Relaxed structures: ZnS

In ZnS, one S atom in 18 was replaced by P or Cl. All runs used one cell of 36 atoms, in which the atoms and the lattice relaxed.

ZnS (P63mc), relaxed in revPBE (SIESTA):
{"group": "P6_3mc", "cell": {"a": 3.909, "c": 6.393}, "sites": [["S", "2b", "1/3", "2/3", 0.3761], ["Zn", "2b", "1/3", "2/3", 0.0009]]}

P substituting for S in ZnS (P63mc), 1 in 18, spin-polarized, relaxed in r2SCAN (VASP):
{"group": "R3m", "cell": {"a": 11.393, "c": 18.819}, "sites": [["P", "3a", 0, 0, 0.0684], ["S", "3a", 0, 0, 0.403], ["S", "3a", 0, 0, 0.7355], ["S", "9b", 0.11, 0.555, 0.9041], ["S", "9b", 0.1107, 0.5554, 0.2362], ["S", "9b", 0.1111, 0.2222, 0.901], ["S", "18c", 0.001, 0.3336, 0.0694], ["Zn", "3a", 0, 0, 0.2783], ["Zn", "3a", 0, 0, 0.6114], ["Zn", "3a", 0, 0, 0.9468], ["Zn", "9b", 0.1094, 0.2188, 0.1132], ["Zn", "9b", 0.1103, 0.5551, 0.4439], ["Zn", "9b", 0.111, 0.222, 0.4454], ["Zn", "18c", 0.0009, 0.3323, 0.9451]]}

P substituting for S in ZnS (P63mc), 1 in 18, spin-polarized, relaxed in PBE (VASP):
{"group": "R3m", "cell": {"a": 11.519, "c": 19.011}, "sites": [["P", "3a", 0, 0, 0.735], ["S", "3a", 0, 0, 0.0699], ["S", "3a", 0, 0, 0.4023], ["S", "9b", 0.1101, 0.555, 0.5707], ["S", "9b", 0.1107, 0.5554, 0.903], ["S", "9b", 0.1111, 0.5555, 0.2345], ["S", "18c", 0.0008, 0.3336, 0.7361], ["Zn", "3a", 0, 0, 0.2781], ["Zn", "3a", 0, 0, 0.6136], ["Zn", "3a", 0, 0, 0.9451], ["Zn", "9b", 0.1092, 0.2184, 0.7794], ["Zn", "9b", 0.1104, 0.5552, 0.1106], ["Zn", "9b", 0.1111, 0.2222, 0.1121], ["Zn", "18c", 0.0009, 0.3324, 0.6117]]}

P substituting for S in ZnS (P63mc), 1 in 18, spin-polarized, relaxed in revPBE (SIESTA):
{"group": "R3m", "cell": {"a": 11.711, "c": 19.288}, "sites": [["P", "3a", 0, 0, 0.0683], ["S", "3a", 0, 0, 0.4035], ["S", "3a", 0, 0, 0.7356], ["S", "9b", 0.1103, 0.5551, 0.9043], ["S", "9b", 0.1108, 0.5554, 0.2364], ["S", "9b", 0.1109, 0.5555, 0.5679], ["S", "18c", 0.0007, 0.3336, 0.0695], ["Zn", "3a", 0, 0, 0.2787], ["Zn", "3a", 0, 0, 0.6113], ["Zn", "3a", 0, 0, 0.9468], ["Zn", "9b", 0.1093, 0.2187, 0.113], ["Zn", "9b", 0.1107, 0.5553, 0.4439], ["Zn", "9b", 0.1111, 0.2222, 0.4454], ["Zn", "18c", 0.0007, 0.3324, 0.9447]]}

Cl substituting for S in ZnS (P63mc), 1 in 18, relaxed in r2SCAN (VASP):
{"group": "R3m", "cell": {"a": 11.49, "c": 18.857}, "sites": [["Cl", "3a", 0, 0, 0.0673], ["S", "3a", 0, 0, 0.4032], ["S", "3a", 0, 0, 0.737], ["S", "9b", 0.1087, 0.5543, 0.5697], ["S", "9b", 0.1109, 0.2218, 0.5695], ["S", "9b", 0.111, 0.2221, 0.2373], ["S", "18c", 0.001, 0.3343, 0.4028], ["Zn", "3a", 0, 0, 0.279], ["Zn", "3a", 0, 0, 0.612], ["Zn", "3a", 0, 0, 0.9327], ["Zn", "9b", 0.0952, 0.5476, 0.7813], ["Zn", "9b", 0.111, 0.5555, 0.1115], ["Zn", "9b", 0.111, 0.5555, 0.4451], ["Zn", "18c", 0.0003, 0.3324, 0.6118]]}

Cl substituting for S in ZnS (P63mc), 1 in 18, relaxed in PBE (VASP):
{"group": "R3m", "cell": {"a": 11.632, "c": 19.064}, "sites": [["Cl", "3a", 0, 0, 0.7358], ["S", "3a", 0, 0, 0.0696], ["S", "3a", 0, 0, 0.4035], ["S", "9b", 0.1088, 0.5544, 0.2366], ["S", "9b", 0.1108, 0.2216, 0.236], ["S", "9b", 0.111, 0.5555, 0.5708], ["S", "18c", 0, 0.332, 0.4028], ["Zn", "3a", 0, 0, 0.2785], ["Zn", "3a", 0, 0, 0.5988], ["Zn", "3a", 0, 0, 0.9452], ["Zn", "9b", 0.0919, 0.5459, 0.4486], ["Zn", "9b", 0.1109, 0.2218, 0.4451], ["Zn", "9b", 0.111, 0.2221, 0.111], ["Zn", "18c", 0.0008, 0.3321, 0.2782]]}

Cl substituting for S in ZnS (P63mc), 1 in 18, relaxed in revPBE (SIESTA):
{"group": "R3m", "cell": {"a": 11.832, "c": 19.416}, "sites": [["Cl", "3a", 0, 0, 0.736], ["S", "3a", 0, 0, 0.0697], ["S", "3a", 0, 0, 0.4034], ["S", "9b", 0.1089, 0.5545, 0.2368], ["S", "9b", 0.1107, 0.2215, 0.2358], ["S", "9b", 0.1111, 0.5555, 0.5707], ["S", "18c", 0, 0.3317, 0.4027], ["Zn", "3a", 0, 0, 0.2782], ["Zn", "3a", 0, 0, 0.6001], ["Zn", "3a", 0, 0, 0.9456], ["Zn", "9b", 0.0907, 0.5454, 0.4486], ["Zn", "9b", 0.1105, 0.2211, 0.4455], ["Zn", "9b", 0.111, 0.5555, 0.7776], ["Zn", "18c", 0.0006, 0.3318, 0.278]]}
